Orthorhombic Au4InSn3 from first principles

Au4InSn3 was modelled from Au4AgSn3 (Pmm2; itself made from AuSn by substitution) by replacing Ag by In.

Method
The geometry is from r2SCAN (our DFT code, 500 eV cutoff) under symmetry constraints. Values from PBEsol (our DFT code), the machine-learned potential PET-MAD-S 1.6 and optPBE-vdW (VASP) follow a separate relaxation.

Computing times, on virtual CPUs of a shared AMD EPYC server
Method | k-points | One run
r2SCAN (our DFT code) | 8×6×5 | 2.5 min on 1 CPU
PBEsol (our DFT code) | 8×6×5 | 96 s on 1 CPU
optPBE-vdW (VASP) | 8×6×5 | not given
r2SCAN+SOC (our DFT code) | 8×6×5 | 2.5 min on 2 CPUs
HSE06 (our DFT code) | 7×5×4 | 98 s on 4 CPUs
PET-MAD-S 1.6 | n/a | under 1 s on 1 CPU
One run is the wall time to compute the 8-atom cell from scratch, at fixed geometry with those k-points, plus any analysis of its bands, orbitals and charges, which differs between methods.

optPBE-vdW is a nonlocal van der Waals functional whose exchange was fitted to molecular dimers. The density of states is a broadened average over interpolated bands, and can be 20% or more from the value at the Fermi level itself.

Structure
data_Au4InSn3
_symmetry_space_group_name_H-M 'Pmm2'
_symmetry_Int_Tables_number 25
_cell_length_a 4.317
_cell_length_b 5.636
_cell_length_c 7.457
_cell_angle_alpha 90
_cell_angle_beta 90
_cell_angle_gamma 90
loop_
_atom_site_label
_atom_site_fract_x
_atom_site_fract_y
_atom_site_fract_z
In1 0 0 0.6672
Sn1 0 0.5 0.3353
Sn2 0.5 0 0.166
Sn3 0.5 0.5 0.8315
Au1 0 0.2502 0
Au2 0.5 0.2487 0.5

Properties
Formation energy (eV/atom): r2SCAN gives −0.176, PBEsol gives −0.221, PET-MAD-S 1.6 gives −0.159, optPBE-vdW gives −0.180
Volume per atom (Å³): r2SCAN gives 22.68, PBEsol gives 22.25, PET-MAD-S 1.6 gives 22.75, optPBE-vdW gives 24.11
Bulk modulus (GPa): PBEsol gives 91, PET-MAD-S 1.6 gives 78
Density of states at E_F (states/eV per atom): r2SCAN gives 0.31, PBEsol gives 0.33, optPBE-vdW gives 0.37
Highest phonon at Γ (cm⁻¹): r2SCAN gives 169, PBEsol gives 175, PET-MAD-S 1.6 gives 175

It has no band gap in r2SCAN. It has none in HSE06 either.

Stability
At 0 K, r2SCAN finds no imaginary vibration at the zone centre.